V4Ni2C (Fd-3m)

The starting structure is that of W4Ni2C (Fd-3m), with W replaced by V.

Method
VASP relaxed the atoms and the lattice in PBE, with PBE PAW potentials (C, V_pv, Ni_pv), a 520 eV cutoff, Gaussian smearing of 0.1 eV and 4×4×4 k-points along the computed cell's own vectors. The spins are collinear and spin–orbit coupling is left out, so no moment has an orbital part. An atom's moment is the part within a sphere round it, so the atoms' moments needn't add up to the cell's.

Computing times, on virtual CPUs of a shared server
Method | k-points | Work | Runs | Total CPU time
PBE (VASP) | 4×4×4 | 1 cell of 28 atoms, relaxed | 2 | 86 min
A total includes any relaxation, mostly from another method's geometry, and further runs for band edges, spin states, other properties or references, whose cells and meshes can differ.

The PBE formation energy is against the pure elements, each relaxed by the same method, and has no fitted corrections. In a test on known compounds, such values lay typically 0.05 eV per atom from measured enthalpies, and over 0.18 in one case of ten. It doesn't show whether the crystal is stable against other compounds.

Results
Net spin moment of the 28-atom cell: PBE gives 0.00 μB
Formation energy: PBE gives −0.319 eV/atom
Volume: PBE gives 11.60 Å³ per atom

In PBE the state given has no atom with a moment of 0.1 μB or more, and no gap or one of under 0.1 eV. Its spins started with sizes of 2.5 μB on V and 1.5 μB on Ni. The crystal was relaxed from a start with parallel spins. No antiparallel start was tried, and one might keep its moments. The relaxation kept the symmetry of the atoms and their starting spins. Any distortions of under 0.02 Å were then averaged out.

Structure
The crystal is cubic, Fd-3m (No. 227, origin choice 1), with a = 10.910 Å. These and the sites are of the conventional cell, and the computed one has 28 atoms.

Element | Site | Position | Spin moment in PBE (μB)
C | 16d | 0.1250, 0.1250, 0.6250 | 0.00
V | 48f | 0, 0, 0.3185 | 0.00
V | 16c | 0.1250, 0.1250, 0.1250 | 0.00
Ni | 32e | 0.1679, 0.1679, 0.3321 | 0.00